Relaxed structures: Nb3Se2

In Nb3Se2, a fraction x of the Se atoms was replaced by S. Every composition used one cell of 10 atoms with 4 of these sites, and the atoms and the lattice relaxed.

Nb3Se2 (I4/mmm), relaxed in rev-vdW-DF2 (VASP):
{"group": "I4/mmm", "cell": {"a": 3.4, "c": 16.733}, "sites": [["Nb", "2a", 0, 0, 0], ["Nb", "4e", 0, 0, 0.4066], ["Se", "4e", 0, 0, 0.1665]]}

Nb6Se3S (Amm2), relaxed in rev-vdW-DF2 (VASP):
{"group": "Amm2", "cell": {"a": 4.782, "b": 4.781, "c": 16.588}, "sites": [["Nb", "2a", 0, 0, 0.0002], ["Nb", "2a", 0, 0, 0.4031], ["Nb", "2a", 0, 0, 0.5935], ["Nb", "2b", 0.5, 0, 0.0933], ["Nb", "2b", 0.5, 0, 0.4985], ["Nb", "2b", 0.5, 0, 0.9031], ["S", "2a", 0, 0, 0.8441], ["Se", "2a", 0, 0, 0.1684], ["Se", "2b", 0.5, 0, 0.3285], ["Se", "2b", 0.5, 0, 0.6674]]}

Nb3SeS (Cmcm), relaxed in rev-vdW-DF2 (VASP):
{"group": "Cmcm", "cell": {"a": 4.749, "b": 16.474, "c": 4.761}, "sites": [["Nb", "4c", 0, 0.1534, 0.25], ["Nb", "4c", 0, 0.2483, 0.75], ["Nb", "4c", 0, 0.3468, 0.25], ["S", "4c", 0, 0.4059, 0.75], ["Se", "4c", 0, 0.0767, 0.75]]}

Nb6SeS3 (Amm2), relaxed in rev-vdW-DF2 (VASP):
{"group": "Amm2", "cell": {"a": 4.737, "b": 4.736, "c": 15.998}, "sites": [["Nb", "2a", 0, 0, 0.397], ["Nb", "2a", 0, 0, 0.5989], ["Nb", "2a", 0, 0, 0.9998], ["Nb", "2b", 0.5, 0, 0.0988], ["Nb", "2b", 0.5, 0, 0.4984], ["Nb", "2b", 0.5, 0, 0.8971], ["S", "2a", 0, 0, 0.8365], ["S", "2b", 0.5, 0, 0.3354], ["S", "2b", 0.5, 0, 0.661], ["Se", "2a", 0, 0, 0.1772]]}

Nb3S2 (I4/mmm), relaxed in r2SCAN+D3(BJ) (VASP):
{"group": "I4/mmm", "cell": {"a": 3.331, "c": 15.182}, "sites": [["Nb", "2a", 0, 0, 0], ["Nb", "4e", 0, 0, 0.3904], ["S", "4e", 0, 0, 0.1716]]}

Nb3S2 (I4/mmm), relaxed in rev-vdW-DF2 (VASP):
{"group": "I4/mmm", "cell": {"a": 3.337, "c": 15.383}, "sites": [["Nb", "2a", 0, 0, 0], ["Nb", "4e", 0, 0, 0.3933], ["S", "4e", 0, 0, 0.1702]]}
